Computed properties of B5Al3PSb7 (Pmm2)

B5Al3PSb7 was derived from Ga5Al3AsSb7 (Pmm2; itself made from GaSb by substitution) by replacing As by P, then replacing Ga by B.

Method
The geometry is from r2SCAN (VASP, 520 eV cutoff) under symmetry constraints. Single-point runs followed with HLE17 (VASP). Values from PBEsol (VASP) and the machine-learned potential PET-OMAD-S follow a separate relaxation.

Computing times, on virtual CPUs of a shared Intel Xeon server
Method | k-points | One run
r2SCAN (VASP) | 8×4×3 | 4.5 min on 2 CPUs
PBEsol (VASP) | 8×4×3 | 2.5 min on 2 CPUs
HLE17 (VASP) | 8×4×3 | 6.5 min on 2 CPUs
HSE06 (VASP) | 8×4×4 | 22 min on 16 CPUs
PET-OMAD-S | n/a | under 1 s on 1 CPU
One run is the wall time to compute the 16-atom cell from scratch, at fixed geometry with those k-points, plus any analysis of its bands, orbitals and charges, which differs between methods. HSE06 (VASP) takes its exact exchange from every second k-point along each axis.

Spin-orbit coupling is left out of the properties listed below, though the crystal holds Sb. The formation energy's elemental references include orthorhombic P. HLE17 is the meta-GGA TPSS with its exchange raised by a quarter and its correlation halved, for band gaps. The density of states is a broadened average over interpolated bands, and can be 20% or more from the value at the Fermi level itself.

Properties
Property | Method and value
Band gap (eV) | r2SCAN gives 0.00, PBEsol gives 0.00, HLE17 gives 0.20
Formation energy (eV/atom) | r2SCAN gives 0.219, PBEsol gives 0.293, PET-OMAD-S gives 0.262
Volume per atom (Å³) | r2SCAN gives 21.18, PBEsol gives 20.86, PET-OMAD-S gives 20.65
Bulk modulus (GPa) | PET-OMAD-S gives 80
Density of states within 0.4 eV of E_F (states/eV per atom) | r2SCAN gives 0.06, PBEsol gives 0.11

It has no band gap in r2SCAN.

Stability
At 0 K, PET-OMAD-S finds no imaginary vibration in a supercell of 32 atoms. In r2SCAN it is unstable against its elements.

Structure
The crystal is orthorhombic, Pmm2 (No. 25), with a = 3.871 Å, b = 7.810 Å, c = 11.210 Å. Its sites are Al 1d (1/2, 1/2, 0.2417), 1d (1/2, 1/2, 0.7484), 1c (1/2, 0, 0.7723); B 2g (0, 0.213, 0.0003), 2g (0, 0.239, 0.4924), 1c (1/2, 0, 0.2491); P 1a (0, 0, 0.8963); Sb 2h (1/2, 0.221, 0.1161), 1b (0, 1/2, 0.3918), 2h (1/2, 0.238, 0.6075), 1b (0, 1/2, 0.9018), 1a (0, 0, 0.3660).